Relaxed structures: RuPd2NiGe2

In RuPd2NiGe2, a fraction x of the Ni atoms was replaced by Pt. Every composition used one cell of 12 atoms with 2 of these sites, and the atoms and the lattice relaxed.

RuPd2NiGe2 (P-4m2), relaxed in vdW-DF3-opt1 (Quantum ESPRESSO):
{"group": "P-4m2", "cell": {"a": 3.649, "c": 6.425}, "sites": [["Ge", "2g", 0, 0.5, 0.7514], ["Ni", "1b", 0.5, 0.5, 0], ["Pd", "2g", 0, 0.5, 0.3711], ["Ru", "1a", 0, 0, 0]]}

Ru2Pd4NiPtGe4 (I-42m), relaxed in PBEsol (our DFT code):
{"group": "I-42m", "cell": {"a": 5.297, "c": 12.644}, "sites": [["Ge", "8i", 0.2383, 0.2383, 0.8756], ["Ni", "2a", 0, 0, 0], ["Pd", "8i", 0.2498, 0.2498, 0.1853], ["Pt", "2b", 0, 0, 0.5], ["Ru", "4c", 0, 0.5, 0]]}

Ru2Pd4NiPtGe4 (I-42m), relaxed in vdW-DF3-opt1 (Quantum ESPRESSO):
{"group": "I-42m", "cell": {"a": 5.325, "c": 12.654}, "sites": [["Ge", "8i", 0.2379, 0.2379, 0.8764], ["Ni", "2a", 0, 0, 0], ["Pd", "8i", 0.2494, 0.2494, 0.1857], ["Pt", "2b", 0, 0, 0.5], ["Ru", "4c", 0, 0.5, 0]]}

Ru2Pd4NiPtGe4 (I-42m), relaxed in r2SCAN+rVV10 (our DFT code):
{"group": "I-42m", "cell": {"a": 5.346, "c": 12.552}, "sites": [["Ge", "8i", 0.2393, 0.2393, 0.8777], ["Ni", "2a", 0, 0, 0], ["Pd", "8i", 0.2451, 0.2451, 0.1864], ["Pt", "2b", 0, 0, 0.5], ["Ru", "4c", 0, 0.5, 0]]}

Ru2Pd4NiPtGe4 (I-42m), relaxed in HSE06 (our DFT code):
{"group": "I-42m", "cell": {"a": 5.376, "c": 12.495}, "sites": [["Ge", "8i", 0.2397, 0.2397, 0.8801], ["Ni", "2a", 0, 0, 0], ["Pd", "8i", 0.2435, 0.2435, 0.1878], ["Pt", "2b", 0, 0, 0.5], ["Ru", "4c", 0, 0.5, 0]]}

RuPd2PtGe2 (P-4m2), relaxed in r2SCAN (our DFT code):
{"group": "P-4m2", "cell": {"a": 3.891, "c": 6.256}, "sites": [["Ge", "2g", 0, 0.5, 0.7563], ["Pd", "2g", 0, 0.5, 0.3745], ["Pt", "1b", 0.5, 0.5, 0], ["Ru", "1a", 0, 0, 0]]}

RuPd2PtGe2 (P-4m2), relaxed in PBEsol (our DFT code):
{"group": "P-4m2", "cell": {"a": 3.825, "c": 6.308}, "sites": [["Ge", "2g", 0, 0.5, 0.7492], ["Pd", "2g", 0, 0.5, 0.3702], ["Pt", "1b", 0.5, 0.5, 0], ["Ru", "1a", 0, 0, 0]]}

RuPd2PtGe2 (P-4m2), relaxed in vdW-DF3-opt1 (Quantum ESPRESSO):
{"group": "P-4m2", "cell": {"a": 3.845, "c": 6.314}, "sites": [["Ge", "2g", 0, 0.5, 0.7505], ["Pd", "2g", 0, 0.5, 0.3711], ["Pt", "1b", 0.5, 0.5, 0], ["Ru", "1a", 0, 0, 0]]}

RuPd2PtGe2 (P-4m2), relaxed in r2SCAN+rVV10 (our DFT code):
{"group": "P-4m2", "cell": {"a": 3.863, "c": 6.259}, "sites": [["Ge", "2g", 0, 0.5, 0.7542], ["Pd", "2g", 0, 0.5, 0.3734], ["Pt", "1b", 0.5, 0.5, 0], ["Ru", "1a", 0, 0, 0]]}
